Crystal record: AsSbSeTe2 (C2)

This crystal was built from BiSbSeTe2 (C2; itself made from Sb2Te3 by substitution) by replacing Bi by As.

Method
We optimised the atoms and lattice with plane-wave PBEsol in VASP, keeping the symmetry. For comparison we relaxed it with the machine-learned potential SevenNet-l3i5.

Computing times, on virtual CPUs of a shared Intel Xeon server
Method | k-points | One run
PBEsol (VASP) | 5×5×5 | 3.5 min on 1 CPU
r2SCAN (VASP) | 5×5×5 | 7.7 min on 1 CPU
SevenNet-l3i5 | n/a | under 1 s on 1 CPU
One run is the wall time to compute the 10-atom cell from scratch, at fixed geometry with those k-points, plus any analysis of its bands, orbitals and charges, which differs between methods.

A machine-learned potential finds that this structure, once disturbed, distorts and gains at least 24 meV per atom.

Structure
data_AsSbSeTe2
_symmetry_space_group_name_H-M 'C2'
_symmetry_Int_Tables_number 5
_cell_length_a 10.284
_cell_length_b 7.92
_cell_length_c 7.186
_cell_angle_alpha 90
_cell_angle_beta 105.37
_cell_angle_gamma 90
loop_
_atom_site_label
_atom_site_fract_x
_atom_site_fract_y
_atom_site_fract_z
Se1 0.1639 0.0348 0.6899
Sb1 0.3124 0.1434 0.0348
Te1 0.1334 0.9324 0.2183
Te2 0 0.6282 0.5
Te3 0 0.3756 0
As1 0.1729 0.3875 0.4399

Sb has 1 Se at 2.68 and 3 Te at 2.92 to 3.07 Å.

Stability
At 0 K, SevenNet-l3i5 finds almost no stiffness against one strain.

Properties
Method | Formation energy (eV/atom) | Volume per atom (Å³)
PBEsol | −0.002 | 28.22
SevenNet-l3i5 | −0.056 | 33.06

It has no band gap in PBEsol.